Trigonal Rb3WO3F3 from first principles

This crystal was modelled from Na3MoO3F3 (R3) by replacing Na by Rb, then replacing Mo by W.

Method
Our DFT code relaxed the cell in HSE06, with our DFT code's soft PAW datasets, plane waves to 420 eV, Gaussian smearing of 0.02 eV. A copy was also relaxed with r2SCAN (our DFT code) and the machine-learned potential CHGNet 0.3.0+D3(BJ).

Computing times, on virtual CPUs of a shared AMD EPYC server
Method | k-points | One run
HSE06 (our DFT code) | 5×5×5 | 94 s on 2 CPUs
r2SCAN (our DFT code) | 5×5×5 | 56 s on 1 CPU
mBJ (VASP) | 5×5×5 | not given
TASK (VASP) | 5×5×5 | not given
HISS (our DFT code) | 3×3×3 | 58 s on 1 CPU
HSE06+BSE (VASP) | 5×5×5 | not given
CHGNet 0.3.0+D3(BJ) | n/a | under 1 s on 1 CPU
One run is the wall time to compute the 10-atom cell from scratch, at fixed geometry with those k-points, plus any analysis of its bands, orbitals and charges, which differs between methods. Semilocal runs correct the energies, forces and stresses of HISS (our DFT code) for a coarse k-mesh, and a single run's time leaves them out. The time of a method with +BSE in its name includes its semilocal bands and screening, but not the run whose gap it borrows.

Spin-orbit coupling is left out of the properties listed below, though the crystal holds W.

Structure
The crystal is trigonal (R3). Its primitive cell in extended XYZ format, in Å:
10
Lattice="0 3.7553 -5.3246 3.2522 -1.8776 -5.3246 -3.2522 -1.8776 -5.3246" pbc="T T T"
O -1.118 -1.126 -3.444
O 1.534 -0.405 -3.444
O -0.416 1.531 -3.444
F -1.457 0.344 -5.682
F 0.431 -1.434 -5.682
F 1.026 1.09 -5.682
Rb 0 0 -0.216
Rb 0 0 -12.384
Rb 0 0 -8.178
W 0 0 -4.224

Properties
Property | Method and value
Band gap (eV) | HSE06 gives 6.22, r2SCAN gives 5.02
Formation energy (eV/atom) | HSE06 gives −2.574, r2SCAN gives −2.744
Volume per atom (Å³) | HSE06 gives 19.51, r2SCAN gives 19.04, CHGNet 0.3.0+D3(BJ) gives 19.31
Bulk modulus (GPa) | CHGNet 0.3.0+D3(BJ) gives 32
Harmonic-mean electron mass (m_e) | r2SCAN gives 2.741
Shear modulus (GPa) | CHGNet 0.3.0+D3(BJ) gives 11

In HSE06 the gap is direct. TASK in the program VASP disagrees on the harmonic-mean electron mass, giving 5.271 m_e. TASK in the program GPAW has no result, as it didn't converge within the allowed steps. Excitons were added by the Bethe-Salpeter equation (HSE06+BSE, in VASP), on r2SCAN bands moved rigidly to the gap of HSE06. In tests, such excitons' binding energies lay 10 to 90% above those of published calculations. The ions are held still. In a polar crystal their screening weakens the real binding, at times severalfold if it is well under 1 eV. The equation's k-mesh and limited bands can put its refractive index 5% off, or 10% near the absorption edge. HSE06's gap is often 1 to 3 eV too narrow in a wide-gap crystal, and about 1 eV in a thin film, which puts the excitons too low by as much, and an index up to 15% too high. In HSE06+BSE, the lowest direct exciton's binding energy is 3.59 eV, the lowest bright exciton's energy is 4.24 eV and the mean refractive index at 589 nm is 1.62. The binding energy counts from the smallest direct gap, and that exciton is dark or weak.

Stability
At 0 K, HSE06 finds no imaginary vibration at the zone centre.